Crystal record: Sn4AlC2Se (P-6m2)

This crystal was modelled from Hf4AlC2Se (P-6m2) by replacing Hf by Sn.

Method
VASP relaxed the cell in r2SCAN, with PBE PAW potentials (C, Al, Se, Sn_d), a 520 eV cutoff, Gaussian smearing of 0.1 eV. That geometry also served for RPA@r2SCAN (VASP). A copy was also relaxed with PBEsol (VASP) and the machine-learned potential PET-MAD-S 1.6.

Computing times, on virtual CPUs of a shared Intel Xeon server
Method | k-points | One run
r2SCAN (VASP) | 15×15×3 | not given
r2SCAN (GPAW) | 15×15×3 | 2.7 min on 8 CPUs
PBEsol (VASP) | 15×15×3 | not given
rSCAN (GPAW) | 15×15×3 | 3.4 min on 6 CPUs
HSE06 (VASP) | 16×16×4 | not given
RPA@r2SCAN (VASP) | n/a | not given
PET-MAD-S 1.6 | n/a | under 1 s on 1 CPU
One run is the wall time to compute the 8-atom cell from scratch, at fixed geometry with those k-points, plus any analysis of its bands, orbitals and charges, which differs between methods. HSE06 (VASP) takes its exact exchange from every second k-point along each axis. The RPA's time for a cell covers about twenty starts of its program, on the primitive cell and several k-meshes, which count as one run.

The formation energy's elemental references include diamond-cubic C. The RPA's numerical error is about 5 meV per atom in a crystal with a clear gap and 15 in one without, or at times three times that, so it doesn't resolve smaller differences. The density of states is a broadened average over interpolated bands, and can be 20% or more from the value at the Fermi level itself.

Structure
The crystal is hexagonal, P-6m2 (No. 187), with a = 3.567 Å, c = 13.610 Å. Its sites are C 2h (1/3, 2/3, 0.2560); Al 1e (2/3, 1/3, 0); Se 1b (0, 0, 1/2); Sn 2i (2/3, 1/3, 0.3513), 2g (0, 0, 0.1556).

Stability
At 0 K, PET-MAD-S 1.6 finds it unstable, with imaginary vibration in a supercell of 32 atoms (down to 47i cm⁻¹). In r2SCAN it is unstable against its elements.

Properties
Formation energy (eV/atom): r2SCAN gives 0.687, PBEsol gives 0.597, RPA@r2SCAN gives 0.603, PET-MAD-S 1.6 gives 0.712
Volume per atom (Å³): r2SCAN gives 18.74, PBEsol gives 18.45, PET-MAD-S 1.6 gives 18.79
Bulk modulus (GPa): PET-MAD-S 1.6 gives 67
Density of states at E_F (states/eV per atom): r2SCAN gives 0.29, PBEsol gives 0.31

It has no band gap in r2SCAN. It has none in HSE06 either. GAM in the program VASP has no result, as it relaxes the crystal to another structure.